Relaxed structures: AlB2N3

In AlB2N3, every Al atom was replaced by Sc or In. Each began in the structure of AlB2N3, and the atoms and the lattice relaxed within its symmetry.

AlB2N3 (P3m1), relaxed in PBEsol:
{"group": "P3m1", "cell": {"a": 2.74, "c": 13.619}, "sites": [["Al", "1b", "1/3", "2/3", 0.1608], ["Al", "1b", "1/3", "2/3", 0.5079], ["B", "1b", "1/3", "2/3", 0.8302], ["B", "1c", "2/3", "1/3", 0.3302], ["B", "1c", "2/3", "1/3", 0.6771], ["B", "1c", "2/3", "1/3", 0.9834], ["N", "1b", "1/3", "2/3", 0.0218], ["N", "1b", "1/3", "2/3", 0.3689], ["N", "1b", "1/3", "2/3", 0.7164], ["N", "1c", "2/3", "1/3", 0.2185], ["N", "1c", "2/3", "1/3", 0.5655], ["N", "1c", "2/3", "1/3", 0.8692]]}

ScB2N3 (P3m1), unstable to distortion according to a learned potential, relaxed in PBEsol:
{"group": "P3m1", "cell": {"a": 2.796, "c": 14.597}, "sites": [["B", "1b", "1/3", "2/3", 0.8298], ["B", "1c", "2/3", "1/3", 0.3301], ["B", "1c", "2/3", "1/3", 0.6873], ["B", "1c", "2/3", "1/3", 0.9726], ["N", "1b", "1/3", "2/3", 0.0065], ["N", "1b", "1/3", "2/3", 0.3639], ["N", "1b", "1/3", "2/3", 0.7224], ["N", "1c", "2/3", "1/3", 0.226], ["N", "1c", "2/3", "1/3", 0.5834], ["N", "1c", "2/3", "1/3", 0.8646], ["Sc", "1b", "1/3", "2/3", 0.1529], ["Sc", "1b", "1/3", "2/3", 0.5105]]}

ScB2N3 (P3m1), held on the lattice of AlB2N3, relaxed in PBEsol:
{"group": "P3m1", "cell": {"a": 2.74, "c": 13.619}, "sites": [["B", "1b", "1/3", "2/3", 0.8313], ["B", "1c", "2/3", "1/3", 0.332], ["B", "1c", "2/3", "1/3", 0.6879], ["B", "1c", "2/3", "1/3", 0.9753], ["N", "1b", "1/3", "2/3", 0.0065], ["N", "1b", "1/3", "2/3", 0.3627], ["N", "1b", "1/3", "2/3", 0.7213], ["N", "1c", "2/3", "1/3", 0.2258], ["N", "1c", "2/3", "1/3", 0.5818], ["N", "1c", "2/3", "1/3", 0.8646], ["Sc", "1b", "1/3", "2/3", 0.1523], ["Sc", "1b", "1/3", "2/3", 0.5085]]}
